Relaxed structures: InAs

Biaxial strain was applied to InAs in the (001) plane. Positive strain is tensile. The atoms and the rest of the lattice relaxed, so that the only stress is the imposed one.

InAs (F-43m), -0.8% biaxial strain in the (001) plane, relaxed in PBE (VASP):
{"group": "I-4m2", "cell": {"a": 4.342, "c": 6.243}, "sites": [["As", "2a", 0, 0, 0], ["In", "2c", 0, 0.5, 0.25]]}

InAs (F-43m), -1.6% biaxial strain in the (001) plane, relaxed in PBE (VASP):
{"group": "I-4m2", "cell": {"a": 4.307, "c": 6.294}, "sites": [["As", "2a", 0, 0, 0], ["In", "2c", 0, 0.5, 0.25]]}

InAs (F-43m), -2.4% biaxial strain in the (001) plane, relaxed in PBE (VASP):
{"group": "I-4m2", "cell": {"a": 4.272, "c": 6.344}, "sites": [["As", "2a", 0, 0, 0], ["In", "2c", 0, 0.5, 0.25]]}

InAs (F-43m), -2.4% biaxial strain in the (001) plane, other dimensions held, relaxed in PBE (VASP):
{"group": "I-4m2", "cell": {"a": 4.272, "c": 6.19}, "sites": [["As", "2a", 0, 0, 0], ["In", "2c", 0, 0.5, 0.25]]}
